Relaxed structures: SnCdSe2

In SnCdSe2, every Sn atom was replaced by Mg, Zn or Pb. Each began in the structure of SnCdSe2, and the atoms and the lattice relaxed within its symmetry.

MgCdSe2 (P4mm), unstable to distortion according to a learned potential, relaxed in rev-vdW-DF2 (VASP):
{"group": "P4mm", "cell": {"a": 5.239, "c": 4.222}, "sites": [["Cd", "1b", 0.5, 0.5, 0.6508], ["Mg", "1a", 0, 0, 0.3895], ["Se", "2c", 0, 0.5, 0.4798]]}

ZnCdSe2 (P4mm), unstable to distortion according to a learned potential, relaxed in rev-vdW-DF2 (VASP):
{"group": "P4mm", "cell": {"a": 5.122, "c": 3.883}, "sites": [["Cd", "1b", 0.5, 0.5, 0.7055], ["Se", "2c", 0, 0.5, 0.4545], ["Zn", "1a", 0, 0, 0.3856]]}

ZnCdSe2 (P4mm), held on the lattice of SnCdSe2, relaxed in rev-vdW-DF2 (VASP):
{"group": "P4mm", "cell": {"a": 5.25, "c": 3.935}, "sites": [["Cd", "1b", 0.5, 0.5, 0.6591], ["Se", "2c", 0, 0.5, 0.4644], ["Zn", "1a", 0, 0, 0.4122]]}
